Relaxed structures: LaTaSbO

In LaTaSbO, every La atom was replaced by Y, Ce, Nd or Gd. Each began in the structure of LaTaSbO, and the atoms and the lattice relaxed within its symmetry.

LaTaSbO (P4/nmm), relaxed in TM (VASP):
{"group": "P4/nmm", "origin": 2, "cell": {"a": 4.118, "c": 9.856}, "sites": [["La", "2c", 0.25, 0.25, 0.6219], ["O", "2b", 0.25, 0.75, 0.5], ["Sb", "2c", 0.25, 0.25, 0.1974], ["Ta", "2a", 0.25, 0.75, 0]]}

LaTaSbO (P4/nmm), relaxed in WC (SIESTA):
{"group": "P4/nmm", "origin": 2, "cell": {"a": 4.092, "c": 9.972}, "sites": [["La", "2c", 0.25, 0.25, 0.6206], ["O", "2b", 0.25, 0.75, 0.5], ["Sb", "2c", 0.25, 0.25, 0.1987], ["Ta", "2a", 0.25, 0.75, 0]]}

YTaSbO (P4/nmm), relaxed in TM (VASP):
{"group": "P4/nmm", "origin": 2, "cell": {"a": 4.001, "c": 9.556}, "sites": [["O", "2b", 0.25, 0.75, 0.5], ["Sb", "2c", 0.25, 0.25, 0.2101], ["Ta", "2a", 0.25, 0.75, 0], ["Y", "2c", 0.25, 0.25, 0.6119]]}

YTaSbO (P4/nmm), relaxed in r2SCAN (VASP):
{"group": "P4/nmm", "origin": 2, "cell": {"a": 3.993, "c": 9.889}, "sites": [["O", "2b", 0.25, 0.75, 0.5], ["Sb", "2c", 0.25, 0.25, 0.2064], ["Ta", "2a", 0.25, 0.75, 0], ["Y", "2c", 0.25, 0.25, 0.6076]]}

YTaSbO (P4/nmm), relaxed in HSE06 (our DFT code):
{"group": "P4/nmm", "origin": 2, "cell": {"a": 3.995, "c": 9.769}, "sites": [["O", "2b", 0.25, 0.75, 0.5], ["Sb", "2c", 0.25, 0.25, 0.2061], ["Ta", "2a", 0.25, 0.75, 0], ["Y", "2c", 0.25, 0.25, 0.6076]]}

YTaSbO (P4/nmm), relaxed in WC (SIESTA):
{"group": "P4/nmm", "origin": 2, "cell": {"a": 3.971, "c": 9.732}, "sites": [["O", "2b", 0.25, 0.75, 0.5], ["Sb", "2c", 0.25, 0.25, 0.2106], ["Ta", "2a", 0.25, 0.75, 0], ["Y", "2c", 0.25, 0.25, 0.6093]]}

CeTaSbO (P4/nmm), spin-polarized, relaxed in TM (VASP):
{"group": "P4/nmm", "origin": 2, "cell": {"a": 4.04, "c": 9.59}, "sites": [["Ce", "2c", 0.25, 0.25, 0.6257], ["O", "2b", 0.25, 0.75, 0.5], ["Sb", "2c", 0.25, 0.25, 0.2069], ["Ta", "2a", 0.25, 0.75, 0]]}

CeTaSbO (P4/nmm), spin-polarized, relaxed in HSE06 (our DFT code):
{"group": "P4/nmm", "origin": 2, "cell": {"a": 4.087, "c": 9.977}, "sites": [["Ce", "2c", 0.25, 0.25, 0.6186], ["O", "2b", 0.25, 0.75, 0.5], ["Sb", "2c", 0.25, 0.25, 0.1965], ["Ta", "2a", 0.25, 0.75, 0]]}

NdTaSbO (P4/nmm), spin-polarized, relaxed in TM (VASP):
{"group": "P4/nmm", "origin": 2, "cell": {"a": 4.081, "c": 9.556}, "sites": [["Nd", "2c", 0.25, 0.25, 0.6185], ["O", "2b", 0.25, 0.75, 0.5], ["Sb", "2c", 0.25, 0.25, 0.2052], ["Ta", "2a", 0.25, 0.75, 0]]}

NdTaSbO (P4/nmm), spin-polarized, relaxed in HSE06 (our DFT code):
{"group": "P4/nmm", "origin": 2, "cell": {"a": 4.093, "c": 9.918}, "sites": [["Nd", "2c", 0.25, 0.25, 0.6137], ["O", "2b", 0.25, 0.75, 0.5], ["Sb", "2c", 0.25, 0.25, 0.1966], ["Ta", "2a", 0.25, 0.75, 0]]}

GdTaSbO (P4/nmm), spin-polarized, relaxed in r2SCAN (VASP):
{"group": "P4/nmm", "origin": 2, "cell": {"a": 4.022, "c": 9.906}, "sites": [["Gd", "2c", 0.25, 0.25, 0.6118], ["O", "2b", 0.25, 0.75, 0.5], ["Sb", "2c", 0.25, 0.25, 0.2041], ["Ta", "2a", 0.25, 0.75, 0]]}

GdTaSbO (P4/nmm), spin-polarized, relaxed in HSE06 (our DFT code):
{"group": "P4/nmm", "origin": 2, "cell": {"a": 4.03, "c": 9.817}, "sites": [["Gd", "2c", 0.25, 0.25, 0.6118], ["O", "2b", 0.25, 0.75, 0.5], ["Sb", "2c", 0.25, 0.25, 0.2028], ["Ta", "2a", 0.25, 0.75, 0]]}
